Relaxed structures: Sr3VSi2O8

One point defect at a time was put into Sr3VSi2O8: Si vacancy; V-on-Si antisite. The perfect cell has 42 atoms. Its lattice was held, and the atoms relaxed.

A neutral Si vacancy in Sr3VSi2O8 (P-3m1), 42-atom cell, spin-polarized, relaxed in r2SCAN:
{"group": "R3", "cell": {"a": 9.466, "c": 20.932}, "sites": [["O", "3a", 0, 0, 0.0154], ["O", "3a", 0, 0, 0.3349], ["O", "3a", 0, 0, 0.6667], ["O", "9b", 0.0011, 0.3115, 0.0005], ["O", "9b", 0.0014, 0.4926, 0.776], ["O", "9b", 0.0032, 0.4943, 0.1048], ["O", "9b", 0.158, 0.6718, 0.5477], ["O", "9b", 0.1606, 0.1564, 0.5576], ["O", "9b", 0.1611, 0.1588, 0.2274], ["O", "9b", 0.1619, 0.3349, 0.7743], ["Si", "3a", 0, 0, 0.2598], ["Si", "3a", 0, 0, 0.5912], ["Si", "9b", 0.0015, 0.3343, 0.7428], ["Sr", "3a", 0, 0, 0.1218], ["Sr", "3a", 0, 0, 0.4441], ["Sr", "3a", 0, 0, 0.7842], ["Sr", "9b", 0, 0.7471, 0.9974], ["Sr", "9b", 0.0004, 0.3264, 0.8885], ["V", "9b", 0.0041, 0.6691, 0.501]]}

A neutral Si vacancy in Sr3VSi2O8 (P-3m1), 42-atom cell, spin-polarized, relaxed in PBEsol:
{"group": "R3", "cell": {"a": 9.391, "c": 20.859}, "sites": [["O", "3a", 0, 0, 0.0027], ["O", "3a", 0, 0, 0.3349], ["O", "3a", 0, 0, 0.6827], ["O", "9b", 0.0007, 0.4931, 0.4427], ["O", "9b", 0.0013, 0.3113, 0.666], ["O", "9b", 0.0026, 0.496, 0.7716], ["O", "9b", 0.1588, 0.6704, 0.2147], ["O", "9b", 0.1615, 0.1586, 0.2247], ["O", "9b", 0.162, 0.1611, 0.894], ["O", "9b", 0.1632, 0.3345, 0.4407], ["Si", "3a", 0, 0, 0.2589], ["Si", "3a", 0, 0, 0.927], ["Si", "9b", 0.001, 0.3337, 0.4088], ["Sr", "3a", 0, 0, 0.1118], ["Sr", "3a", 0, 0, 0.4515], ["Sr", "3a", 0, 0, 0.789], ["Sr", "9b", 0, 0.3259, 0.5543], ["Sr", "9b", 0.0815, 0.6667, 0.3305], ["V", "9b", 0.0046, 0.669, 0.1676]]}

A neutral Si vacancy in Sr3VSi2O8 (P-3m1), 42-atom cell, spin-polarized, relaxed in r2SCAN+D3(BJ)-ATM:
{"group": "R3", "cell": {"a": 9.432, "c": 20.884}, "sites": [["O", "3a", 0, 0, 0.0152], ["O", "3a", 0, 0, 0.3353], ["O", "3a", 0, 0, 0.6673], ["O", "9b", 0.0008, 0.4923, 0.776], ["O", "9b", 0.0014, 0.3123, 0.0002], ["O", "9b", 0.0031, 0.4951, 0.1046], ["O", "9b", 0.1583, 0.6713, 0.5478], ["O", "9b", 0.1606, 0.1572, 0.5581], ["O", "9b", 0.1611, 0.1595, 0.2276], ["O", "9b", 0.1619, 0.3349, 0.7741], ["Si", "3a", 0, 0, 0.2601], ["Si", "3a", 0, 0, 0.5918], ["Si", "9b", 0.001, 0.334, 0.7425], ["Sr", "3a", 0, 0, 0.1216], ["Sr", "3a", 0, 0, 0.4446], ["Sr", "3a", 0, 0, 0.7845], ["Sr", "9b", 0.0005, 0.3259, 0.8883], ["Sr", "9b", 0.079, 0.6668, 0.6639], ["V", "9b", 0.0041, 0.669, 0.501]]}

A neutral V-on-Si antisite in Sr3VSi2O8 (P-3m1), 42-atom cell, spin-polarized, relaxed in r2SCAN:
{"group": "R3", "cell": {"a": 9.466, "c": 20.932}, "sites": [["O", "3a", 0, 0, 0.0138], ["O", "3a", 0, 0, 0.3373], ["O", "3a", 0, 0, 0.6699], ["O", "9b", 0.0003, 0.4934, 0.1011], ["O", "9b", 0.0007, 0.4928, 0.4381], ["O", "9b", 0.006, 0.8439, 0.2305], ["O", "9b", 0.0104, 0.3357, 0.6626], ["O", "9b", 0.1598, 0.3346, 0.1023], ["O", "9b", 0.1616, 0.1558, 0.5628], ["O", "9b", 0.1625, 0.6686, 0.56], ["Si", "3a", 0, 0, 0.2616], ["Si", "3a", 0, 0, 0.5937], ["Si", "9b", 0.002, 0.3341, 0.7387], ["Sr", "3a", 0, 0, 0.1207], ["Sr", "3a", 0, 0, 0.4472], ["Sr", "3a", 0, 0, 0.7821], ["Sr", "9b", 0.0002, 0.3308, 0.8851], ["Sr", "9b", 0.0019, 0.6739, 0.6667], ["V", "3a", 0, 0, 0.9318], ["V", "9b", 0.0036, 0.6691, 0.166]]}

A neutral V-on-Si antisite in Sr3VSi2O8 (P-3m1), 42-atom cell, spin-polarized, relaxed in PBEsol:
{"group": "R3", "cell": {"a": 9.391, "c": 20.859}, "sites": [["O", "3a", 0, 0, 0.0048], ["O", "3a", 0, 0, 0.3375], ["O", "3a", 0, 0, 0.6811], ["O", "9b", 0.0001, 0.4956, 0.7676], ["O", "9b", 0.001, 0.4946, 0.1051], ["O", "9b", 0.0052, 0.8415, 0.8971], ["O", "9b", 0.0123, 0.3365, 0.3286], ["O", "9b", 0.1614, 0.3347, 0.7693], ["O", "9b", 0.1618, 0.669, 0.2259], ["O", "9b", 0.1635, 0.1576, 0.2294], ["Si", "3a", 0, 0, 0.2607], ["Si", "3a", 0, 0, 0.9286], ["Si", "9b", 0.002, 0.334, 0.4052], ["Sr", "3a", 0, 0, 0.1144], ["Sr", "3a", 0, 0, 0.4494], ["Sr", "3a", 0, 0, 0.7879], ["Sr", "9b", 0.0004, 0.3302, 0.5515], ["Sr", "9b", 0.0036, 0.662, 0.9999], ["V", "3a", 0, 0, 0.5988], ["V", "9b", 0.0031, 0.6684, 0.8327]]}

A neutral V-on-Si antisite in Sr3VSi2O8 (P-3m1), 42-atom cell, spin-polarized, relaxed in r2SCAN+D3(BJ)-ATM:
{"group": "R3", "cell": {"a": 9.432, "c": 20.884}, "sites": [["O", "3a", 0, 0, 0.0142], ["O", "3a", 0, 0, 0.3377], ["O", "3a", 0, 0, 0.6703], ["O", "9b", 0.0002, 0.4937, 0.101], ["O", "9b", 0.0006, 0.493, 0.4379], ["O", "9b", 0.006, 0.8436, 0.2306], ["O", "9b", 0.0099, 0.3362, 0.6623], ["O", "9b", 0.1601, 0.3347, 0.1023], ["O", "9b", 0.1618, 0.1562, 0.563], ["O", "9b", 0.1622, 0.6682, 0.56], ["Si", "3a", 0, 0, 0.2619], ["Si", "3a", 0, 0, 0.594], ["Si", "9b", 0.002, 0.3342, 0.7384], ["Sr", "3a", 0, 0, 0.121], ["Sr", "3a", 0, 0, 0.4477], ["Sr", "3a", 0, 0, 0.7824], ["Sr", "9b", 0.0013, 0.6728, 0.6666], ["Sr", "9b", 0.0027, 0.336, 0.5515], ["V", "3a", 0, 0, 0.9321], ["V", "9b", 0.0036, 0.6692, 0.166]]}
